Crystal record: Ba2Rh2Si (R-3m)

Ba2Rh2Si was built from Ba2Rh2Ga (R-3m) by replacing Ga by Si.

Method
Structure relaxed by r2SCAN in our DFT code. Relaxed separately: the hybrid HSE06 (our DFT code), PBEsol (our DFT code) and the machine-learned potential SevenNet-0.

Computing times, on virtual CPUs of a shared AMD EPYC server
Method | k-points | One run
r2SCAN (our DFT code) | 10×10×10 | 63 s on 1 CPU
r2SCAN (VASP) | 10×10×10 | not given
PBEsol (our DFT code) | 10×10×10 | 46 s on 1 CPU
MVS (VASP) | 10×10×10 | not given
r2SCAN+SOC (our DFT code) | 10×10×10 | 1.7 min on 2 CPUs
HSE06 (our DFT code) | 10×10×10 | 36 s on 16 CPUs
SevenNet-0 | n/a | under 1 s on 1 CPU
One run is the wall time to compute the 5-atom cell from scratch, at fixed geometry with those k-points, plus any analysis of its bands, orbitals and charges, which differs between methods.

Structure
The crystal is trigonal (R-3m). Its primitive cell in JSON:
{"lattice_angstrom": [[-4.1852, 0.0, 0.0], [2.0926, -3.6245, 0.0], [2.0926, 1.2082, 9.9762]], "species": ["Si", "Rh", "Rh", "Ba", "Ba"], "fractional": [[0.0, 0.0, 0.0], [0.6263, 0.3132, 0.9395], [0.3737, 0.6868, 0.0605], [0.8455, 0.4228, 0.2683], [0.1545, 0.5772, 0.7317]]}

Properties
Property | r2SCAN | HSE06 | PBEsol | SevenNet-0
Formation energy (eV/atom) | −0.583 | −0.660 | −0.553 | −0.663
Volume per atom (Å³) | 30.27 | 30.41 | 29.24 | 32.35
Highest TO phonon at Γ (cm⁻¹) | n/a | n/a | 324 | 313

It has no band gap in r2SCAN. It has none in HSE06 either.

Stability
At 0 K, PBEsol finds almost no stiffness against one strain.